Relaxed structures: Ga4Sb3Bi

In Ga4Sb3Bi, every Ga atom was replaced by Al or In. Each began in the structure of Ga4Sb3Bi, and the atoms and the lattice relaxed within its symmetry.

In4Sb3Bi (P-4m2), relaxed in PBE (VASP):
{"group": "P-4m2", "cell": {"a": 4.755, "c": 13.257}, "sites": [["Bi", "1b", 0.5, 0.5, 0], ["In", "2g", 0, 0.5, 0.1304], ["In", "2g", 0, 0.5, 0.623], ["Sb", "1c", 0.5, 0.5, 0.5], ["Sb", "2e", 0, 0, 0.2538]]}

Al4Sb3Bi (P-4m2), held on the lattice of Ga4Sb3Bi, relaxed in PBE (VASP):
{"group": "P-4m2", "cell": {"a": 4.461, "c": 12.422}, "sites": [["Al", "2g", 0, 0.5, 0.1302], ["Al", "2g", 0, 0.5, 0.6231], ["Bi", "1b", 0.5, 0.5, 0], ["Sb", "1c", 0.5, 0.5, 0.5], ["Sb", "2e", 0, 0, 0.2535]]}
